Relaxed structures: Sr2Zn3

In Sr2Zn3, every Sr atom was replaced by Ca, Ba or La. Each began in the structure of Sr2Zn3, and the atoms and the lattice relaxed within its symmetry.

Sr2Zn3 (P-3m1), relaxed in PBEsol (our DFT code):
{"group": "P-3m1", "cell": {"a": 4.293, "c": 8.978}, "sites": [["Sr", "2d", "1/3", "2/3", 0.2976], ["Zn", "1a", 0, 0, 0], ["Zn", "2d", "1/3", "2/3", 0.9395]]}

Sr2Zn3 (P-3m1), relaxed in PBEsol+D3(BJ) (GPAW):
{"group": "P-3m1", "cell": {"a": 4.234, "c": 8.714}, "sites": [["Sr", "2d", "1/3", "2/3", 0.3033], ["Zn", "1a", 0, 0, 0], ["Zn", "2d", "1/3", "2/3", 0.937]]}

Sr2Zn3 (P-3m1), relaxed in vdW-DF-cx (SIESTA):
{"group": "P-3m1", "cell": {"a": 4.232, "c": 8.743}, "sites": [["Sr", "2d", "1/3", "2/3", 0.3012], ["Zn", "1a", 0, 0, 0], ["Zn", "2d", "1/3", "2/3", 0.9368]]}

Ca2Zn3 (P-3m1), relaxed in PBEsol (our DFT code):
{"group": "P-3m1", "cell": {"a": 4.226, "c": 8.097}, "sites": [["Ca", "2d", "1/3", "2/3", 0.3028], ["Zn", "1a", 0, 0, 0], ["Zn", "2d", "1/3", "2/3", 0.924]]}

Ca2Zn3 (P-3m1), relaxed in PBEsol+D3(BJ) (GPAW):
{"group": "P-3m1", "cell": {"a": 4.192, "c": 7.656}, "sites": [["Ca", "2d", "1/3", "2/3", 0.3119], ["Zn", "1a", 0, 0, 0], ["Zn", "2d", "1/3", "2/3", 0.9167]]}

Ca2Zn3 (P-3m1), relaxed in vdW-DF-cx (SIESTA):
{"group": "P-3m1", "cell": {"a": 4.189, "c": 7.805}, "sites": [["Ca", "2d", "1/3", "2/3", 0.31], ["Zn", "1a", 0, 0, 0], ["Zn", "2d", "1/3", "2/3", 0.9204]]}

Ba2Zn3 (P-3m1), relaxed in PBEsol (our DFT code):
{"group": "P-3m1", "cell": {"a": 4.327, "c": 9.596}, "sites": [["Ba", "2d", "1/3", "2/3", 0.2935], ["Zn", "1a", 0, 0, 0], ["Zn", "2d", "1/3", "2/3", 0.9454]]}

Ba2Zn3 (P-3m1), relaxed in PBEsol+D3(BJ) (GPAW):
{"group": "P-3m1", "cell": {"a": 4.26, "c": 9.206}, "sites": [["Ba", "2d", "1/3", "2/3", 0.3027], ["Zn", "1a", 0, 0, 0], ["Zn", "2d", "1/3", "2/3", 0.9426]]}

Ba2Zn3 (P-3m1), relaxed in vdW-DF-cx (SIESTA):
{"group": "P-3m1", "cell": {"a": 4.246, "c": 9.261}, "sites": [["Ba", "2d", "1/3", "2/3", 0.2983], ["Zn", "1a", 0, 0, 0], ["Zn", "2d", "1/3", "2/3", 0.9422]]}

La2Zn3 (P-3m1), relaxed in PBEsol (our DFT code):
{"group": "P-3m1", "cell": {"a": 4.343, "c": 6.626}, "sites": [["La", "2d", "1/3", "2/3", 0.3594], ["Zn", "1a", 0, 0, 0], ["Zn", "2d", "1/3", "2/3", 0.8944]]}

La2Zn3 (P-3m1), relaxed in vdW-DF-cx (SIESTA):
{"group": "P-3m1", "cell": {"a": 4.286, "c": 7.077}, "sites": [["La", "2d", "1/3", "2/3", 0.3373], ["Zn", "1a", 0, 0, 0], ["Zn", "2d", "1/3", "2/3", 0.9023]]}

La2Zn3 (P-3m1), held on the lattice of Sr2Zn3, relaxed in r2SCAN (our DFT code):
{"group": "P-3m1", "cell": {"a": 4.333, "c": 9.14}, "sites": [["La", "2d", "1/3", "2/3", 0.2765], ["Zn", "1a", 0, 0, 0], ["Zn", "2d", "1/3", "2/3", 0.9208]]}

La2Zn3 (P-3m1), held on the lattice of Sr2Zn3, relaxed in PBEsol (our DFT code):
{"group": "P-3m1", "cell": {"a": 4.293, "c": 8.978}, "sites": [["La", "2d", "1/3", "2/3", 0.2793], ["Zn", "1a", 0, 0, 0], ["Zn", "2d", "1/3", "2/3", 0.9209]]}

La2Zn3 (P-3m1), held on the lattice of Sr2Zn3, relaxed in vdW-DF-cx (SIESTA):
{"group": "P-3m1", "cell": {"a": 4.232, "c": 8.741}, "sites": [["La", "2d", "1/3", "2/3", 0.2976], ["Zn", "1a", 0, 0, 0], ["Zn", "2d", "1/3", "2/3", 0.9236]]}
